Relaxed structures: PbTi3

Films of PbTi3 with (0001) faces were cut to different thicknesses. Each has the bulk's composition, and bare surfaces. The in-plane lattice was held at the bulk's, and all atoms relaxed.

PbTi3 (P63/mmc), relaxed in LDA (VASP):
{"group": "P6_3/mmc", "cell": {"a": 5.843, "c": 4.698}, "sites": [["Pb", "2d", "1/3", "2/3", 0.75], ["Ti", "6h", 0.1607, 0.3215, 0.25]]}

The (0001) surface of PbTi3 (P63/mmc), 4.7 Å film, relaxed in LDA (VASP):
8
Lattice="5.8426 0 0 -2.9213 5.0599 0 0 0 15.3493" pbc="T T F"
Pb 0 3.373 6.089
Ti 1.527 0.881 6.714
Ti 4.316 0.881 6.714
Ti 2.921 3.297 6.714
Ti 0 1.763 8.635
Ti -1.395 4.179 8.635
Ti 1.395 4.179 8.635
Pb 2.921 1.687 9.261

The (0001) surface of PbTi3 (P63/mmc), 7.0 Å film, relaxed in LDA (VASP):
12
Lattice="5.8426 0 0 -2.9213 5.0599 0 0 0 17.6986" pbc="T T F"
Pb 0 3.373 6.179
Ti 1.434 0.828 6.603
Ti 4.409 0.828 6.603
Ti 2.921 3.404 6.603
Ti 0 1.638 8.849
Pb 2.921 1.687 8.849
Ti -1.503 4.241 8.849
Ti 1.503 4.241 8.849
Ti 1.434 0.828 11.096
Ti 4.409 0.828 11.096
Ti 2.921 3.404 11.096
Pb 0 3.373 11.519

The (0001) surface of PbTi3 (P63/mmc), 9.4 Å film, relaxed in LDA (VASP):
16
Lattice="5.8426 0 0 -2.9213 5.0599 0 0 0 20.048" pbc="T T F"
Pb 0 3.373 6.141
Ti 1.496 0.863 6.636
Ti 4.347 0.863 6.636
Ti 2.921 3.333 6.636
Ti 0 1.626 8.744
Ti -1.513 4.247 8.744
Ti 1.513 4.247 8.744
Pb 2.921 1.687 8.977
Pb 0 3.373 11.071
Ti 1.408 0.813 11.304
Ti 4.435 0.813 11.304
Ti 2.921 3.434 11.304
Ti 0 1.727 13.412
Ti -1.426 4.196 13.412
Ti 1.426 4.196 13.412
Pb 2.921 1.687 13.907
